Relaxed structures: BN

Biaxial strain was applied to BN in the (0001) plane. Positive strain is tensile. The atoms and the rest of the lattice relaxed, so that the only stress is the imposed one.

BN (P63/mmc), +1.5% biaxial strain in the (0001) plane, relaxed in r2SCAN+rVV10 (VASP):
{"group": "P6_3/mmc", "cell": {"a": 2.539, "c": 6.556}, "sites": [["B", "2b", 0, 0, 0.25], ["N", "2d", "1/3", "2/3", 0.75]]}

BN (P63/mmc), +3% biaxial strain in the (0001) plane, relaxed in r2SCAN+rVV10 (VASP):
{"group": "P6_3/mmc", "cell": {"a": 2.576, "c": 6.573}, "sites": [["B", "2b", 0, 0, 0.25], ["N", "2d", "1/3", "2/3", 0.75]]}

BN (P63/mmc), +3% biaxial strain in the (0001) plane, other dimensions held, relaxed in r2SCAN+rVV10 (VASP):
{"group": "P6_3/mmc", "cell": {"a": 2.576, "c": 6.532}, "sites": [["B", "2b", 0, 0, 0.25], ["N", "2d", "1/3", "2/3", 0.75]]}
